Relaxed structures: Ta2NbVO10

The amount of N in Ta2NbVO10 was varied, by putting it in place of one O atom (site 2 of 10) in cells of 28 and 14 atoms. In each cell the atoms and the lattice relaxed.

N substituting for O (site 2 of 10) in Ta2NbVO10 (Pm), 5% N, spin-polarized, relaxed in r2SCAN (VASP):
28
Lattice="-0.0007 3.8036 3.9104 0.0007 3.8036 -3.9104 -12.7245 -3.8036 0.0021" pbc="T T T"
O -12.655 0 -3.866
O -4.561 1.856 -1.987
O -10.765 0 -1.874
O -8.281 1.907 -1.946
O -1.901 3.804 -1.889
V -8.252 -1.891 -0.345
V -8.252 1.891 -0.345
Nb -4.618 1.857 -0.175
Nb -4.618 5.75 -0.174
O -10.242 -1.9 0.034
O -6.519 -1.829 -0.015
O -8.621 0 -0.047
O -6.519 1.829 -0.015
O -10.242 1.9 0.034
O -2.359 1.888 0.019
O -8.598 3.804 -0.031
N -4.098 3.804 -0.04
O -2.359 5.719 0.019
O -12.668 0 0.066
O -4.031 0 0.068
Ta -1.854 3.804 0.146
Ta -10.763 0 0.198
Ta -1.815 0 0.153
Ta -10.734 3.804 0.196
O -4.562 1.948 1.923
O -10.75 0 2.041
O -8.282 1.897 1.964
O -1.949 3.804 2.011

N substituting for O (site 2 of 10) in Ta2NbVO10 (Pm), 5% N, spin-polarized, relaxed in PBE (Quantum ESPRESSO):
28
Lattice="-0.0024 3.8267 3.9463 0.0024 3.8267 -3.9463 -12.803 -3.8267 0.0075" pbc="T T T"
O -12.737 0 -3.899
O -4.602 1.892 -1.994
O -10.845 0 -1.894
O -8.316 1.916 -1.943
O -1.9 3.827 -1.913
V -8.295 -1.903 -0.344
V -8.295 1.903 -0.344
Nb -4.639 1.886 -0.171
Nb -4.639 5.767 -0.171
O -10.311 -1.91 0.038
O -6.556 -1.857 -0.007
O -8.676 0 -0.037
O -4.055 0 0.047
O -10.311 1.91 0.038
O -6.556 1.857 -0.007
O -2.372 1.9 0.016
O -8.662 3.827 -0.024
N -4.117 3.827 -0.026
O -2.372 5.754 0.016
O -12.75 0 0.062
Ta -1.869 3.827 0.141
Ta -10.832 0 0.202
Ta -1.831 0 0.15
Ta -10.801 3.827 0.2
O -8.319 1.911 2.003
O -4.604 1.935 1.952
O -1.941 3.827 2.02
O -10.837 0 2.057

N substituting for O (site 2 of 10) in Ta2NbVO10 (Pm), 10% N, spin-polarized, relaxed in r2SCAN (VASP):
14
Lattice="0 -3.8181 0 -0.004 0 3.8979 -12.7924 0 0.0128" pbc="T T T"
O -10.299 -1.909 0.035
O -2.303 -1.909 0.012
O -12.716 0 0.052
N -4.074 0 0.056
Ta -1.835 0 0.098
Ta -10.811 0 0.183
O -8.344 -1.909 1.961
O -4.549 -1.909 1.954
O -10.807 0 2.03
O -1.965 0 1.993
V -8.324 -1.909 3.562
Nb -4.69 -1.909 3.793
O -6.583 -1.909 3.895
O -8.667 0 3.861

N substituting for O (site 2 of 10) in Ta2NbVO10 (Pm), 10% N, spin-polarized, relaxed in PBE (Quantum ESPRESSO):
14
Lattice="0 -3.8406 0 -0.0058 0 3.9354 -12.8608 0 0.0187" pbc="T T T"
O -10.359 -1.92 0.039
O -2.315 -1.92 0.009
O -12.79 0 0.052
N -4.094 0 0.051
Ta -1.851 0 0.105
Ta -10.87 0 0.191
O -8.372 -1.92 2
O -4.591 -1.92 1.977
O -10.884 0 2.048
O -1.961 0 2.008
V -8.362 -1.92 3.599
Nb -4.707 -1.92 3.829
O -6.614 -1.92 3.939
O -8.72 0 3.906
